Computed properties of AgHg2GaTe4 (I-42m)

The starting structure is a calculated one, made by putting other elements into a structure from the Materials Project or the Crystallography Open Database and relaxing it with the learned potential PET-OMat.

r2SCAN: meta-GGA DFT (VASP), gave the structure
HSE06: hybrid DFT (VASP), relaxed for itself
PBEsol: plane-wave DFT (VASP), relaxed for itself

Computing times, on virtual CPUs of a shared Intel Xeon server
Method | k-points | One run
r2SCAN (VASP) | 6×6×6 | not given
r2SCAN (GPAW) | 6×6×6 | 6.1 min on 8 CPUs
PBEsol (VASP) | 6×6×6 | not given
SCAN (VASP) | 6×6×6 | not given
mBEEF (VASP) | 6×6×6 | not given
revPBE0 (VASP) | 3×3×3 | not given
HSE06 (VASP) | 3×3×3 | not given
One run is the wall time to compute the 8-atom cell from scratch, at fixed geometry with those k-points, plus any analysis of its bands, orbitals and charges, which differs between methods. Semilocal runs correct the energies, forces and stresses of HSE06 (VASP) for a coarse k-mesh, and a single run's time leaves them out.

Spin-orbit coupling is left out of the properties listed below, though the crystal holds Hg and Te. The HSE06 k-mesh is coarse, which can put its gap about 0.1 eV off.

Property | r2SCAN | HSE06 | PBEsol
Band gap (eV) | 0.12 | 0.55 | 0.00
Formation energy (eV/atom) | −0.266 | −0.338 | −0.183
Volume per atom (Å³) | 33.05 | 33.08 | 32.15
Harmonic-mean electron mass (m_e) | n/a | 0.043 | n/a
Harmonic-mean hole mass (m_e) | n/a | 0.15 | n/a

The r2SCAN gap is so narrow that the bands may be crossed or inverted. In GPAW, r2SCAN gives a band gap of 0.21 eV. revPBE0 typically makes a semiconductor's gap 0.6 eV too wide. The hybrid revPBE0 in the program VASP disagrees on the band gap, giving 1.18 eV.

At 0 K, PBEsol finds no imaginary vibration at the zone centre.

The crystal is tetragonal (I-42m). Its primitive cell in fractional coordinates:
a, b, c = 7.81, 7.81, 7.81 Å; α, β, γ = 131.13°, 131.13°, 71.6°
Ga 0.5 0.5 0
Ag 0 0 0
Te 0.1429 0.6236 0
Te 0.3764 0.3764 0.5194
Te 0.6236 0.1429 0
Te 0.8571 0.8571 0.4806
Hg 0.25 0.75 0.5
Hg 0.75 0.25 0.5

Ga has 4 Te at 2.65 Å; Ag has 4 Te at 2.80 Å; Hg has 4 Te at 2.84 Å.